Relaxed structures: AlBNP

In AlBNP, every Al atom was replaced by Ga or In. Each began in the structure of AlBNP, and the atoms and the lattice relaxed within its symmetry.

AlBNP (P3m1), unstable to distortion according to a learned potential, relaxed in r2SCAN+rVV10 (VASP):
{"group": "P3m1", "cell": {"a": 2.573, "c": 9.19}, "sites": [["Al", "1c", "2/3", "1/3", 0.7451], ["B", "1b", "1/3", "2/3", 0.1238], ["N", "1a", 0, 0, 0.1232], ["P", "1a", 0, 0, 0.5079]]}

AlBNP (P3m1), unstable to distortion according to a learned potential, relaxed in LDA (CP2K):
{"group": "P3m1", "cell": {"a": 2.556, "c": 8.97}, "sites": [["Al", "1c", "2/3", "1/3", 0.7494], ["B", "1b", "1/3", "2/3", 0.1227], ["N", "1a", 0, 0, 0.1221], ["P", "1a", 0, 0, 0.5058]]}

GaBNP (P3m1), unstable to distortion according to a learned potential, relaxed in rev-vdW-DF2 (VASP):
{"group": "P3m1", "cell": {"a": 2.593, "c": 9.141}, "sites": [["B", "1b", "1/3", "2/3", 0.1229], ["Ga", "1c", "2/3", "1/3", 0.7547], ["N", "1a", 0, 0, 0.1221], ["P", "1a", 0, 0, 0.5003]]}

GaBNP (P3m1), unstable to distortion according to a learned potential, relaxed in LDA (CP2K):
{"group": "P3m1", "cell": {"a": 2.563, "c": 9.039}, "sites": [["B", "1b", "1/3", "2/3", 0.1231], ["Ga", "1c", "2/3", "1/3", 0.754], ["N", "1a", 0, 0, 0.1224], ["P", "1a", 0, 0, 0.5004]]}

InBNP (P3m1), unstable to distortion according to a learned potential, relaxed in rev-vdW-DF2 (VASP):
{"group": "P3m1", "cell": {"a": 2.692, "c": 9.474}, "sites": [["B", "1b", "1/3", "2/3", 0.1262], ["In", "1c", "2/3", "1/3", 0.7607], ["N", "1a", 0, 0, 0.1249], ["P", "1a", 0, 0, 0.4882]]}

InBNP (P3m1), unstable to distortion according to a learned potential, relaxed in r2SCAN+rVV10 (VASP):
{"group": "P3m1", "cell": {"a": 2.682, "c": 9.514}, "sites": [["B", "1b", "1/3", "2/3", 0.1252], ["In", "1c", "2/3", "1/3", 0.7593], ["N", "1a", 0, 0, 0.1237], ["P", "1a", 0, 0, 0.4918]]}

InBNP (P3m1), unstable to distortion according to a learned potential, relaxed in LDA (CP2K):
{"group": "P3m1", "cell": {"a": 2.663, "c": 9.375}, "sites": [["B", "1b", "1/3", "2/3", 0.1266], ["In", "1c", "2/3", "1/3", 0.7598], ["N", "1a", 0, 0, 0.1253], ["P", "1a", 0, 0, 0.4883]]}

GaBNP (P3m1), held on the lattice of AlBNP, relaxed in rev-vdW-DF2 (VASP):
{"group": "P3m1", "cell": {"a": 2.586, "c": 9.061}, "sites": [["B", "1b", "1/3", "2/3", 0.1226], ["Ga", "1c", "2/3", "1/3", 0.7561], ["N", "1a", 0, 0, 0.1219], ["P", "1a", 0, 0, 0.4994]]}

GaBNP (P3m1), held on the lattice of AlBNP, relaxed in LDA (CP2K):
{"group": "P3m1", "cell": {"a": 2.556, "c": 8.97}, "sites": [["B", "1b", "1/3", "2/3", 0.1231], ["Ga", "1c", "2/3", "1/3", 0.7551], ["N", "1a", 0, 0, 0.1224], ["P", "1a", 0, 0, 0.4994]]}
